AgAuIn2 (P21/c)

This crystal was built from AuAl (P21/m) by replacing Al by In, then making a 2 + 2 superlattice of Au and Ag (010) planes.

The geometry is from r2SCAN (500 eV cutoff) under symmetry constraints. Values from PBEsol and the machine-learned potential MACE-MPA-0 follow a separate relaxation.

Computing times, on virtual CPUs of a shared AMD EPYC server
Method | k-points | One run
r2SCAN | 5×5×4 | 74 s on 2 CPUs
PBEsol | 5×5×4 | 1.7 min on 1 CPU
HSE12s+SOC | 5×5×4 | 7.8 min on 16 CPUs
HSE06 | 5×5×4 | 2.9 min on 12 CPUs
MACE-MPA-0 | n/a | under 1 s on 1 CPU
One run is the wall time to compute the 16-atom cell from scratch, at fixed geometry with those k-points, plus any analysis of its bands, orbitals and charges, which differs between methods.

The density of states is a broadened average over interpolated bands, and can be 20% or more from the value at the Fermi level itself. The k-mesh alone can make changes of about 3% in the density of states, so its trend here is hardly resolved.

Formation energy (eV/atom): r2SCAN gives −0.136, PBEsol gives −0.126, MACE-MPA-0 gives −0.116
Volume per atom (Å³): r2SCAN gives 21.14, PBEsol gives 20.47, MACE-MPA-0 gives 21.99
Density of states within 0.4 eV of E_F (states/eV per atom): r2SCAN gives 0.31, PBEsol gives 0.32

It has no band gap in r2SCAN. It has none in HSE12s+SOC or HSE06 either.

At 0 K, PBEsol finds a vibration that is very soft or unstable.

The crystal is monoclinic (P21/c). Its primitive cell in extended XYZ format, in Å:
16
Lattice="5.9373 0 0 0 6.5884 0.0007 0 0.001 8.6462" pbc="T T T"
In 3.67 2.208 1.061
In 3.658 2.169 5.429
In 2.267 4.381 3.262
In 2.279 4.42 7.541
In 5.236 5.503 1.062
In 5.248 5.464 5.429
In 0.702 1.086 3.262
In 0.689 1.126 7.541
Ag 0.941 3.113 1.075
Ag 4.996 3.475 3.249
Ag 2.028 6.408 1.075
Ag 3.91 0.181 3.249
Au 0.975 3.095 5.404
Au 4.963 3.495 7.566
Au 1.994 6.389 5.404
Au 3.943 0.201 7.566